Relaxed structures: CdHgZn3Se5

Biaxial strain was applied to CdHgZn3Se5 in the (001) plane. Positive strain is tensile. Indices refer to the conventional cell of the ordered crystal (Imm2). On the tetragonal axes of the simpler crystal in which Cd and Hg aren't told apart, (001) is of the type {001}. The atoms and the rest of the lattice relaxed, so that the only stress is the imposed one.

CdHgZn3Se5 (Imm2), +1% biaxial strain in the (001) plane, relaxed in r2SCAN (VASP):
{"group": "Imm2", "cell": {"a": 4.164, "b": 4.165, "c": 29.242}, "sites": [["Cd", "2b", 0, 0.5, 0.498], ["Hg", "2b", 0, 0.5, 0.7018], ["Se", "2a", 0, 0, 0.0536], ["Se", "2a", 0, 0, 0.2587], ["Se", "2a", 0, 0, 0.4423], ["Se", "2a", 0, 0, 0.645], ["Se", "2a", 0, 0, 0.8504], ["Zn", "2b", 0, 0.5, 0.0995], ["Zn", "2b", 0, 0.5, 0.3042], ["Zn", "2b", 0, 0.5, 0.8965]]}

CdHgZn3Se5 (Imm2), +1% biaxial strain in the (001) plane, relaxed in PBEsol (VASP):
{"group": "Imm2", "cell": {"a": 4.144, "b": 4.144, "c": 29.006}, "sites": [["Cd", "2b", 0, 0.5, 0.502], ["Hg", "2b", 0, 0.5, 0.2982], ["Se", "2a", 0, 0, 0.0575], ["Se", "2a", 0, 0, 0.2416], ["Se", "2a", 0, 0, 0.4465], ["Se", "2a", 0, 0, 0.6496], ["Se", "2a", 0, 0, 0.8548], ["Zn", "2b", 0, 0.5, 0.1034], ["Zn", "2b", 0, 0.5, 0.6959], ["Zn", "2b", 0, 0.5, 0.9005]]}

CdHgZn3Se5 (Imm2), +2% biaxial strain in the (001) plane, relaxed in r2SCAN (VASP):
{"group": "Imm2", "cell": {"a": 4.205, "b": 4.206, "c": 28.854}, "sites": [["Cd", "2a", 0, 0, 0.498], ["Hg", "2a", 0, 0, 0.7019], ["Se", "2b", 0, 0.5, 0.0537], ["Se", "2b", 0, 0.5, 0.2587], ["Se", "2b", 0, 0.5, 0.4422], ["Se", "2b", 0, 0.5, 0.6451], ["Se", "2b", 0, 0.5, 0.8503], ["Zn", "2a", 0, 0, 0.0996], ["Zn", "2a", 0, 0, 0.3042], ["Zn", "2a", 0, 0, 0.8963]]}

CdHgZn3Se5 (Imm2), +2% biaxial strain in the (001) plane, relaxed in PBEsol (VASP):
{"group": "Imm2", "cell": {"a": 4.185, "b": 4.185, "c": 28.615}, "sites": [["Cd", "2b", 0, 0.5, 0.502], ["Hg", "2b", 0, 0.5, 0.2982], ["Se", "2a", 0, 0, 0.0576], ["Se", "2a", 0, 0, 0.2415], ["Se", "2a", 0, 0, 0.4464], ["Se", "2a", 0, 0, 0.6496], ["Se", "2a", 0, 0, 0.8549], ["Zn", "2b", 0, 0.5, 0.1034], ["Zn", "2b", 0, 0.5, 0.6958], ["Zn", "2b", 0, 0.5, 0.9005]]}

CdHgZn3Se5 (Imm2), +3% biaxial strain in the (001) plane, relaxed in r2SCAN (VASP):
{"group": "Imm2", "cell": {"a": 4.246, "b": 4.247, "c": 28.453}, "sites": [["Cd", "2a", 0, 0, 0.498], ["Hg", "2a", 0, 0, 0.7019], ["Se", "2b", 0, 0.5, 0.0537], ["Se", "2b", 0, 0.5, 0.2588], ["Se", "2b", 0, 0.5, 0.4422], ["Se", "2b", 0, 0.5, 0.645], ["Se", "2b", 0, 0.5, 0.8503], ["Zn", "2a", 0, 0, 0.0995], ["Zn", "2a", 0, 0, 0.3042], ["Zn", "2a", 0, 0, 0.8964]]}

CdHgZn3Se5 (Imm2), +3% biaxial strain in the (001) plane, relaxed in PBEsol (VASP):
{"group": "Imm2", "cell": {"a": 4.226, "b": 4.226, "c": 28.216}, "sites": [["Cd", "2a", 0, 0, 0.502], ["Hg", "2a", 0, 0, 0.2982], ["Se", "2b", 0, 0.5, 0.0576], ["Se", "2b", 0, 0.5, 0.2414], ["Se", "2b", 0, 0.5, 0.4464], ["Se", "2b", 0, 0.5, 0.6496], ["Se", "2b", 0, 0.5, 0.8549], ["Zn", "2a", 0, 0, 0.1035], ["Zn", "2a", 0, 0, 0.6958], ["Zn", "2a", 0, 0, 0.9006]]}

CdHgZn3Se5 (Imm2), +3% biaxial strain in the (001) plane, other dimensions held, relaxed in r2SCAN (VASP):
{"group": "Imm2", "cell": {"a": 4.246, "b": 4.247, "c": 29.627}, "sites": [["Cd", "2a", 0, 0, 0.498], ["Hg", "2a", 0, 0, 0.7018], ["Se", "2b", 0, 0.5, 0.0535], ["Se", "2b", 0, 0.5, 0.2585], ["Se", "2b", 0, 0.5, 0.4425], ["Se", "2b", 0, 0.5, 0.6451], ["Se", "2b", 0, 0.5, 0.8504], ["Zn", "2a", 0, 0, 0.0994], ["Zn", "2a", 0, 0, 0.3041], ["Zn", "2a", 0, 0, 0.8967]]}

CdHgZn3Se5 (Imm2), +3% biaxial strain in the (001) plane, other dimensions held, relaxed in PBEsol (VASP):
{"group": "Imm2", "cell": {"a": 4.226, "b": 4.226, "c": 29.389}, "sites": [["Cd", "2b", 0, 0.5, 0.5019], ["Hg", "2b", 0, 0.5, 0.2982], ["Se", "2a", 0, 0, 0.0573], ["Se", "2a", 0, 0, 0.2418], ["Se", "2a", 0, 0, 0.4465], ["Se", "2a", 0, 0, 0.6497], ["Se", "2a", 0, 0, 0.8547], ["Zn", "2b", 0, 0.5, 0.1033], ["Zn", "2b", 0, 0.5, 0.6961], ["Zn", "2b", 0, 0.5, 0.9005]]}
